Crystal record: CoCu3 (Pm-3m)

This crystal was modelled from Cu (Fm-3m) by replacing 25% of the Cu by Co in an ordered pattern.

Method
The geometry is from PBEsol (GPAW, 650 eV cutoff) under symmetry constraints. Values from the machine-learned potential MACE-MPA-0 follow a separate relaxation.

Computing times, on virtual CPUs of a shared server
Method | k-points | One run
PBEsol (GPAW) | 10×10×10 | 2.2 min on 2 CPUs
MACE-MPA-0 | n/a | under 1 s on 1 CPU
One run is the wall time to compute the 4-atom cell from scratch, at fixed geometry with those k-points, plus any analysis of its bands, orbitals and charges, which differs between methods.

The plasma energy is the unscreened one, from the bands' slopes on the Fermi surface, which was sampled on a fine grid of its own, and not on the k-mesh. It is not the plasmon's energy, which is shifted by transitions between bands. Among metals that have been measured, Drude fits to optical data mostly come within 10% of such values for simple and noble metals. They are up to about 40% lower for transition metals and their compounds, and lower still for strongly correlated ones. Bulk CoCu3 was computed with parallel spins. At its relaxed geometry under PBEsol, the lower of two antiparallel starts ends about 25 meV per magnetic atom higher, and no other order was tried.

Properties
Method | Formation energy (eV/atom) | Spin moment per atom (μB) | Volume per atom (Å³) | Drude plasma energy (mean over directions), in eV
PBEsol | 0.189 | 0.30 | 11.20 | 5.39
MACE-MPA-0 | 0.158 | n/a | 11.72 | n/a

It has no band gap in PBEsol, and the states at the Fermi level are mainly Co d and Cu d.

Stability
At 0 K, MACE-MPA-0 finds no imaginary vibration in a supercell of 32 atoms. In PBEsol it is unstable against its elements.

Structure
The crystal is cubic (Pm-3m). Its primitive cell in extended XYZ format, in Å:
4
Lattice="0 -3.5519 0 -3.5519 0 0 0 0 -3.5519" pbc="T T T"
Co 0 0 0
Cu -1.776 0 -1.776
Cu 0 -1.776 -1.776
Cu -1.776 -1.776 0